Relaxed structures: CuInS2

The amount of Mo in CuInS2 was varied, by putting it in place of one Cu atom in cells of 32 and 16 atoms. In each cell the atoms and the lattice relaxed.

CuInS2 (I-42d), relaxed in GAM (VASP):
{"group": "I-42d", "cell": {"a": 5.657, "c": 11.359}, "sites": [["Cu", "4a", 0, 0, 0], ["In", "4b", 0, 0, 0.5], ["S", "8d", 0.2332, 0.25, 0.125]]}

Mo substituting for Cu in CuInS2 (I-42d), 12.5% Mo, relaxed in r2SCAN (our DFT code):
{"group": "I-4", "cell": {"a": 7.891, "c": 22.249}, "sites": [["Cu", "2a", 0, 0, 0], ["Cu", "2b", 0, 0, 0.5], ["Cu", "2c", 0, 0.5, 0.25], ["Cu", "8g", 0.2459, 0.754, 0.1244], ["In", "4e", 0, 0, 0.2501], ["In", "4f", 0, 0.5, 0.5004], ["In", "8g", 0.246, 0.7461, 0.3771], ["Mo", "2d", 0, 0.5, 0.75], ["S", "8g", 0.0133, 0.2349, 0.938], ["S", "8g", 0.0136, 0.735, 0.1875], ["S", "8g", 0.0173, 0.7306, 0.6862], ["S", "8g", 0.0204, 0.2353, 0.4379]]}

Mo substituting for Cu in CuInS2 (I-42d), 12.5% Mo, relaxed in PBEsol (our DFT code):
{"group": "I-4", "cell": {"a": 7.846, "c": 22.038}, "sites": [["Cu", "2a", 0, 0, 0], ["Cu", "2b", 0, 0, 0.5], ["Cu", "2c", 0, 0.5, 0.25], ["Cu", "8g", 0.2441, 0.7545, 0.1239], ["In", "4e", 0, 0, 0.2501], ["In", "4f", 0, 0.5, 0.5002], ["In", "8g", 0.2455, 0.7473, 0.3769], ["Mo", "2d", 0, 0.5, 0.75], ["S", "8g", 0.0148, 0.2328, 0.9381], ["S", "8g", 0.0154, 0.7326, 0.1875], ["S", "8g", 0.0222, 0.7275, 0.6862], ["S", "8g", 0.0229, 0.2328, 0.438]]}

Mo substituting for Cu in CuInS2 (I-42d), 12.5% Mo, relaxed in GAM (VASP):
{"group": "I-4", "cell": {"a": 8.09, "c": 22.836}, "sites": [["Cu", "2a", 0, 0, 0], ["Cu", "2b", 0, 0, 0.5], ["Cu", "2c", 0, 0.5, 0.25], ["Cu", "8g", 0.2342, 0.7537, 0.1213], ["In", "4e", 0, 0, 0.249], ["In", "4f", 0, 0.5, 0.0001], ["In", "8g", 0.2475, 0.2524, 0.1233], ["Mo", "2d", 0, 0.5, 0.75], ["S", "8g", 0.0083, 0.739, 0.1867], ["S", "8g", 0.0083, 0.241, 0.9385], ["S", "8g", 0.0117, 0.7259, 0.6892], ["S", "8g", 0.0137, 0.2401, 0.4378]]}

Mo substituting for Cu in CuInS2 (I-42d), 12.5% Mo, relaxed in r2SCAN+rVV10 (our DFT code):
{"group": "I-4", "cell": {"a": 7.855, "c": 22.148}, "sites": [["Cu", "2a", 0, 0, 0], ["Cu", "2b", 0, 0, 0.5], ["Cu", "2c", 0, 0.5, 0.25], ["Cu", "8g", 0.2457, 0.7543, 0.1244], ["In", "4e", 0, 0, 0.2502], ["In", "4f", 0, 0.5, 0.5005], ["In", "8g", 0.2454, 0.7462, 0.3771], ["Mo", "2d", 0, 0.5, 0.75], ["S", "8g", 0.0134, 0.2343, 0.9379], ["S", "8g", 0.0139, 0.7348, 0.1876], ["S", "8g", 0.0177, 0.731, 0.686], ["S", "8g", 0.0213, 0.235, 0.438]]}

Mo substituting for Cu in CuInS2 (I-42d), 25% Mo, relaxed in r2SCAN (our DFT code):
16
Lattice="2.7864 2.8426 5.5526 -2.7864 -2.8426 5.5526 5.6163 -5.729 0" pbc="T T T"
S 4.427 -4.36 1.395
S 1.209 -1.464 1.373
In 2.819 -5.718 2.828
Mo 0.011 -2.854 2.785
In 2.797 -0.011 2.778
S 6.989 -4.164 4.13
S 4.222 -1.587 4.13
S 1.433 -3.964 4.181
S -1.412 -1.743 4.181
In 0.119 -5.756 5.547
In 5.519 -5.68 5.547
Cu 2.874 -2.775 5.562
Cu 2.721 2.753 5.562
S 3.997 -4.234 6.948
S 1.599 -1.4 6.925
Cu 2.819 -5.718 8.311

Mo substituting for Cu in CuInS2 (I-42d), 25% Mo, relaxed in PBEsol (our DFT code):
16
Lattice="2.7475 2.8502 5.4748 -2.7475 -2.8502 5.4748 5.5647 -5.7706 0" pbc="T T T"
S 1.201 -1.466 1.327
S 4.423 -4.417 1.403
In 2.765 -0.018 2.759
In 2.8 -5.753 2.852
S 6.903 -4.184 4.071
S 1.424 -3.898 4.102
S -1.389 -1.837 4.102
S 4.192 -1.622 4.071
In 0.195 -5.794 5.459
In 5.405 -5.712 5.459
Cu 2.871 -2.777 5.497
Cu 2.658 2.742 5.497
S 1.582 -1.419 6.802
S 3.924 -4.239 6.878
Cu 2.8 -5.753 8.198
Mo 2.765 -0.018 8.172

Mo substituting for Cu in CuInS2 (I-42d), 25% Mo, relaxed in GAM (VASP):
16
Lattice="2.86 2.9236 5.7377 -2.86 -2.9236 5.7377 5.7896 -5.9167 0" pbc="T T T"
S 4.521 -4.488 1.405
S 1.214 -1.543 1.519
In 2.912 -5.899 2.893
Mo 0.017 -2.941 2.892
In 2.877 -0.017 2.913
S 7.204 -4.353 4.266
S 1.409 -4.057 4.26
S -1.374 -1.825 4.26
S 4.34 -1.599 4.266
In 0.11 -5.92 5.741
In 5.714 -5.879 5.741
Cu 8.466 -3.08 5.745
Cu 3.079 -2.872 5.745
S 4.164 -4.387 7.142
S 1.681 -1.415 7.257
Cu 2.912 -5.899 8.545

Mo substituting for Cu in CuInS2 (I-42d), 25% Mo, relaxed in r2SCAN+rVV10 (our DFT code):
16
Lattice="2.7676 2.8337 5.5179 -2.7676 -2.8337 5.5179 5.5855 -5.7179 0" pbc="T T T"
S 4.411 -4.361 1.395
S 1.217 -1.461 1.35
In 2.805 -5.705 2.826
In 2.78 -0.013 2.762
S 6.943 -4.161 4.105
S 4.203 -1.582 4.105
S 1.433 -3.946 4.153
S -1.408 -1.747 4.153
In 0.143 -5.743 5.511
In 5.467 -5.668 5.511
Cu 2.858 -2.761 5.53
Cu 2.702 2.736 5.53
S 3.967 -4.216 6.913
S 1.576 -1.398 6.868
Cu 2.805 -5.705 8.263
Mo 2.78 -0.013 8.274

Mo substituting for Cu in CuInS2 (I-42d), 25% Mo, relaxed in HSE06 (our DFT code):
16
Lattice="2.7994 2.8313 5.6021 -2.7994 -2.8313 5.6021 5.6414 -5.7052 0" pbc="T T T"
S 4.387 -4.313 1.382
S 1.244 -1.472 1.399
In 2.831 -5.694 2.84
Mo 0.011 -2.842 2.824
S 7.03 -4.179 4.165
S 1.392 -4.03 4.237
S -1.371 -1.654 4.237
S 4.232 -1.547 4.165
In 5.599 -5.651 5.603
Cu 2.88 -2.783 5.61
In 5.662 -0.075 5.603
Cu 2.74 2.761 5.61
S 4.075 -4.245 6.984
S 1.577 -1.38 7.001
Cu 2.831 -5.694 8.375
In 0.011 -2.842 8.395
